Relaxed structures: Pt2Ni8Ga

Films of Pt2Ni8Ga with (110) faces were cut to different thicknesses. Each has the bulk's composition, and bare surfaces. Indices refer to the conventional cell of the ordered crystal (C2/m). The in-plane lattice was held at the bulk's, and all atoms relaxed.

Pt2Ni8Ga (C2/m), spin-polarized, relaxed in PBEsol:
{"group": "C2/m", "cell": {"a": 12.844, "b": 3.609, "c": 5.684, "beta": 106.0}, "sites": [["Ga", "2a", 0, 0, 0], ["Ni", "4i", 0.0416, 0.5, 0.7248], ["Ni", "4i", 0.0861, 0, 0.4493], ["Ni", "4i", 0.1333, 0.5, 0.1737], ["Ni", "4i", 0.1778, 0, 0.9094], ["Pt", "4i", 0.2233, 0.5, 0.6442]]}

The (110) surface of Pt2Ni8Ga (C2/m), 3.5 Å film, spin-polarized, relaxed in r2SCAN:
11
Lattice="5.7169 -0.0039 0 -1.7852 6.4819 0 0 0 16.1754" pbc="T T F"
Ni 4.083 0.062 6.818
Ni 0.552 1.028 6.959
Pt 2.819 2.198 7.094
Ni -0.594 3.153 7.437
Ni 1.711 4.448 7.898
Ga 3.932 5.458 8.088
Ni 0.437 6.472 8.278
Ni 4.527 1.284 8.738
Pt 1.114 2.239 9.081
Ni 3.381 3.41 9.216
Ni -0.15 4.376 9.357

The (110) surface of Pt2Ni8Ga (C2/m), 3.5 Å film, spin-polarized, relaxed in PBEsol:
11
Lattice="5.6836 0 0 -1.7705 6.4313 0 0 0 16.1754" pbc="T T F"
Ni 4.027 0.009 6.753
Ni 0.496 1.057 6.992
Pt 2.809 2.141 7.093
Ni -0.589 3.185 7.475
Ni 1.686 4.402 7.874
Ga 3.913 5.419 8.088
Ni 2.227 0.004 8.301
Ni 4.502 1.221 8.7
Pt 1.104 2.265 9.083
Ni 3.417 3.349 9.184
Ni -0.114 4.398 9.422

The (110) surface of Pt2Ni8Ga (C2/m), 6.9 Å film, spin-polarized, relaxed in r2SCAN:
22
Lattice="5.7169 -0.0039 0 -1.7852 6.4819 0 0 0 19.6391" pbc="T T F"
Ni 2.27 6.473 6.712
Ni 0.521 1.061 6.954
Pt 2.886 2.157 7.095
Ni -0.63 3.286 7.54
Ni 1.694 4.407 7.81
Ga 3.977 5.389 8.019
Ni 0.474 6.471 8.327
Ni 4.539 1.094 8.742
Pt 1.068 2.3 9.017
Ni 3.414 3.379 9.37
Ni -0.063 4.463 9.655
Ni 2.212 5.436 9.984
Ni 0.52 0.038 10.269
Pt 2.866 1.118 10.622
Ni -0.605 2.323 10.898
Ni 1.675 3.428 11.312
Ga 3.889 4.506 11.62
Ni 0.454 5.492 11.829
Ni 4.563 0.131 12.099
Pt 1.048 1.261 12.544
Ni 3.413 2.356 12.685
Ni -0.121 3.426 12.927

The (110) surface of Pt2Ni8Ga (C2/m), 6.9 Å film, spin-polarized, relaxed in PBEsol:
22
Lattice="5.6836 0 0 -1.7705 6.4313 0 0 0 19.6391" pbc="T T F"
Ni 2.241 6.429 6.731
Ni 0.491 1.076 6.963
Pt 2.862 2.151 7.116
Ni -0.618 3.252 7.562
Ni 1.668 4.373 7.805
Ga 3.96 5.352 8.002
Ni 0.459 6.423 8.34
Ni 4.535 1.103 8.749
Pt 1.075 2.286 9.044
Ni 3.395 3.358 9.367
Ni -0.059 4.427 9.673
Ni 2.201 5.398 9.967
Ni 0.518 0.036 10.272
Pt 2.838 1.108 10.595
Ni -0.622 2.291 10.89
Ni 1.684 3.402 11.299
Ga 3.866 4.473 11.637
Ni 0.475 5.452 11.834
Ni 4.531 0.142 12.077
Pt 1.051 1.243 12.524
Ni 3.422 2.318 12.676
Ni -0.098 3.397 12.908

The (110) surface of Pt2Ni8Ga (C2/m), 10.4 Å film, spin-polarized, relaxed in r2SCAN:
33
Lattice="5.7169 -0.0039 0 -1.7852 6.4819 0 0 0 23.1029" pbc="T T F"
Ni 4.058 0.001 6.711
Ni 0.504 1.03 6.945
Pt 2.864 2.161 7.092
Ni -0.619 3.257 7.522
Ni 1.663 4.412 7.803
Ga 3.983 5.353 7.978
Ni 0.453 6.477 8.343
Ni 4.571 1.08 8.703
Pt 1.057 2.299 9.047
Ni 3.402 3.363 9.342
Ni -0.07 4.468 9.65
Ni 2.216 5.444 9.948
Ni 0.516 0.049 10.27
Pt 2.905 1.119 10.6
Ni -0.638 2.341 10.931
Ni 1.671 3.413 11.258
Ga 3.933 4.438 11.551
Ni 0.478 5.466 11.845
Ni 4.572 0.056 12.171
Pt 1.029 1.278 12.503
Ni 3.418 2.348 12.833
Ni -0.067 3.435 13.155
Ni 2.219 4.411 13.453
Ni -1.253 5.516 13.761
Pt 2.878 0.099 14.056
Ni 5.081 1.313 14.4
Ni 1.696 2.402 14.76
Ga 3.883 3.522 15.125
Ni 0.486 4.467 15.3
Ni 2.768 5.622 15.581
Pt 1.07 0.237 16.011
Ni 3.431 1.367 16.158
Ni -0.123 2.397 16.392

The (110) surface of Pt2Ni8Ga (C2/m), 10.4 Å film, spin-polarized, relaxed in PBEsol:
33
Lattice="5.6836 0 0 -1.7705 6.4313 0 0 0 23.1029" pbc="T T F"
Ni 4.01 0.004 6.735
Ni 0.504 1.063 6.961
Pt 2.853 2.156 7.119
Ni -0.613 3.232 7.548
Ni 1.659 4.373 7.8
Ga 3.967 5.337 7.985
Ni 2.232 0.002 8.354
Ni 4.545 1.102 8.739
Pt 1.071 2.281 9.057
Ni 3.394 3.354 9.352
Ni -0.058 4.434 9.654
Ni 2.204 5.414 9.952
Ni 0.515 0.056 10.271
Pt 2.877 1.124 10.604
Ni -0.625 2.309 10.928
Ni 1.672 3.392 11.26
Ga 3.913 4.406 11.551
Ni 0.47 5.421 11.843
Ni 4.538 0.072 12.175
Pt 1.036 1.258 12.498
Ni 3.399 2.326 12.832
Ni -0.061 3.399 13.151
Ni 2.201 4.379 13.449
Ni -1.251 5.459 13.75
Pt 2.842 0.101 14.045
Ni 5.051 1.279 14.364
Ni 1.681 2.379 14.749
Ga 3.86 3.476 15.118
Ni 0.484 4.439 15.303
Ni 2.756 5.58 15.555
Pt 1.06 0.226 15.984
Ni 3.409 1.319 16.142
Ni -0.097 2.378 16.368
